TaTiS2Te2 (P-6m2)

TaTiS2Te2 was derived from TaMoS2Te2 (P-6m2; itself made from MoS2 by substitution) by replacing Mo by Ti.

r2SCAN+D3(BJ): meta-GGA DFT (VASP), gave the structure
PBE+D3(BJ): plane-wave DFT (VASP), relaxed for itself
LDA: plane-wave DFT (GPAW), at the r2SCAN+D3(BJ) geometry

Computing times, on virtual CPUs of a shared server
Method | k-points | One run
r2SCAN+D3(BJ) (VASP) | 13×13×3 | not given
PBE+D3(BJ) (VASP) | 13×13×3 | not given
LDA (GPAW) | 13×13×3 | 2.3 min on 2 CPUs
One run is the wall time to compute the 6-atom cell from scratch, at fixed geometry with those k-points, plus any analysis of its bands, orbitals and charges, which differs between methods.

The density of states is a broadened average over interpolated bands, and can be 20% or more from the value at the Fermi level itself. The formation energy's elemental references include the S8 molecule.

Hexagonal, P-6m2 (No. 187), with a = 3.454 Å, c = 13.223 Å
S 2h (1/3, 2/3, 0.1143)
Ti 1d (1/3, 2/3, 1/2)
Te 2i (2/3, 1/3, 0.3578)
Ta 1e (2/3, 1/3, 0)

Property | r2SCAN+D3(BJ) | PBE+D3(BJ) | LDA
Formation energy (eV/atom) | −0.909 | −0.834 | n/a
Volume per atom (Å³) | 22.77 | 21.42 | n/a
Density of states at E_F (states/eV per atom) | 0.69 | 0.84 | 0.76

It has no band gap in r2SCAN+D3(BJ), and the states at the Fermi level are mainly Ta d and Ti d.